Trigonal Zn2BeCd3Se6 from first principles

This crystal was derived from Mg2BeCd3Te6 (P3m1; itself made from CdTe by substitution) by replacing Te by Se, then replacing Mg by Zn.

How was it computed?
We optimised the atoms and lattice with plane-wave HSE06 in VASP, keeping the symmetry. For comparison we relaxed it with r2SCAN (VASP) and the machine-learned potential PET-MAD-S 1.6.

Computing times, on virtual CPUs of a shared AMD EPYC server
Method | k-points | One run
HSE06 (VASP) | 4×4×1 | not given
r2SCAN (VASP) | 7×7×1 | not given
rSCAN (GPAW) | 7×7×1 | 5.2 min on 4 CPUs
LMBJ (VASP) | 7×7×1 | not given
B3LYP (VASP) | 4×4×1 | not given
PET-MAD-S 1.6 | n/a | under 1 s on 1 CPU
One run is the wall time to compute the 12-atom cell from scratch, at fixed geometry with those k-points, plus any analysis of its bands, orbitals and charges, which differs between methods. Semilocal runs correct the energies, forces and stresses of HSE06 (VASP) for a coarse k-mesh, and a single run's time leaves them out.

The HSE06 k-mesh is coarse, which can put its gap about 0.05 eV off.

What does the calculation predict?
Property | HSE06 | r2SCAN | PET-MAD-S 1.6
Band gap (eV) | 1.75 | 1.24 | n/a
Formation energy (eV/atom) | −0.753 | −0.747 | −0.768
Volume per atom (Å³) | 24.95 | 24.79 | 24.74
Bulk modulus (GPa) | n/a | n/a | 54
Harmonic-mean electron mass (m_e) | 0.136 | 0.125 | n/a
Harmonic-mean hole mass (m_e) | 0.38 | 0.36 | n/a

In HSE06 the gap is direct; the valence edge is mainly Se p; the conduction edge is mainly Se s, Cd s and Zn s. PBEsol in the program VASP disagrees on the band gap, giving 0.69 eV.

What is known of its stability?
At 0 K, PET-MAD-S 1.6 finds no imaginary vibration in a supercell of 48 atoms.

Where are the atoms?
The crystal is trigonal (P3m1). Its primitive cell in POSCAR format:
Zn2BeCd3Se6
1.0
-2.0544 3.5584 0
-2.0544 -3.5584 0
0 0 20.4766
Be Zn Cd Se
1 2 3 6
Direct
0.3333 0.6667 0.669
0 0 0.5183
0.6667 0.3333 0.8148
0 0 0.9872
0.3333 0.6667 0.1687
0.6667 0.3333 0.3504
0 0 0.1156
0.3333 0.6667 0.2971
0.6667 0.3333 0.4792
0 0 0.6386
0.3333 0.6667 0.7765
0.6667 0.3333 0.9345

Be has 4 Se at 2.20 to 2.45 Å; Zn has 4 Se at 2.45 to 2.50 Å; Cd has 4 Se at 2.61 to 2.64 Å.